MgZn5Se4Te2 (P31m)

The starting structure is that of ZnSe (P6_3mc), with 1/3 of the Se replaced by Te and 1/6 of the Zn replaced by Mg in one ordered arrangement.

Our DFT code relaxed the cell in HSE06, with our DFT code's soft PAW datasets, plane waves to 420 eV, Gaussian smearing of 0.02 eV. That geometry also served for TM (VASP). A copy was also relaxed with r2SCAN (our DFT code) and the machine-learned potential PET-OMAD-S.

Computing times, on virtual CPUs of a shared AMD EPYC server
Method | k-points | One run
HSE06 (our DFT code) | 4×4×4 | 2.5 min on 4 CPUs
r2SCAN (our DFT code) | 4×4×4 | 95 s on 1 CPU
TM (VASP) | 4×4×4 | not given
GLLB-SC (GPAW) | 4×4×4 | not given
HISS (our DFT code) | 3×3×3 | 92 s on 2 CPUs
PET-OMAD-S | n/a | under 1 s on 1 CPU
One run is the wall time to compute the 12-atom cell from scratch, at fixed geometry with those k-points, plus any analysis of its bands, orbitals and charges, which differs between methods. Semilocal runs correct the energies, forces and stresses of HISS (our DFT code) for a coarse k-mesh, and a single run's time leaves them out.

Spin-orbit coupling is left out of the properties listed below, though the crystal holds Te. TM is Tao and Mo's meta-GGA, which comes from an expansion of the density matrix. TM typically makes a semiconductor's gap 1.0 eV too narrow.

Property | HSE06 | r2SCAN | PET-OMAD-S | TM
Band gap (eV) | 2.23 | 1.86 | n/a | 1.49
Formation energy (eV/atom) | −0.861 | −0.838 | −0.658 | n/a
Volume per atom (Å³) | 25.62 | 25.26 | 24.85 | n/a
Bulk modulus (GPa) | n/a | n/a | 54 | n/a
Harmonic-mean electron mass (m_e) | n/a | 0.152 | n/a | 0.138
Harmonic-mean hole mass (m_e) | n/a | 0.33 | n/a | 0.31

In HSE06 the gap is direct.

At 0 K, PBEsol in our DFT code finds no imaginary vibration at the zone centre.

data_MgZn5Se4Te2
_symmetry_space_group_name_H-M 'P31m'
_symmetry_Int_Tables_number 157
_cell_length_a 7.21
_cell_length_b 7.21
_cell_length_c 6.831
_cell_angle_alpha 90
_cell_angle_beta 90
_cell_angle_gamma 120
loop_
_atom_site_label
_atom_site_fract_x
_atom_site_fract_y
_atom_site_fract_z
Mg1 0 0 0.4948
Zn1 0 0.6798 0.9887
Zn2 0.3333 0.6667 0.5184
Se1 0 0.6613 0.6271
Se2 0 0 0.1132
Te1 0.3333 0.6667 0.1289

Mg has 4 Se at 2.60 to 2.61 Å.